Relaxed structures: HgP2

Superlattices of HgP2 and HgAs2 were built with (11-20) interfaces. Each has n planes of P and then n of As, and n was varied. Each stands free: its atoms and lattice relaxed, so the two kinds of layer share one in-plane lattice. The two pure crystals are given unstrained, in the same structure.

HgP2 (P63/mmc), relaxed in PBEsol (GPAW) (doubtful):
{"group": "P6_3/mmc", "cell": {"a": 3.237, "c": 14.093}, "sites": [["Hg", "2b", 0, 0, 0.25], ["P", "4f", "1/3", "2/3", 0.0444]]}
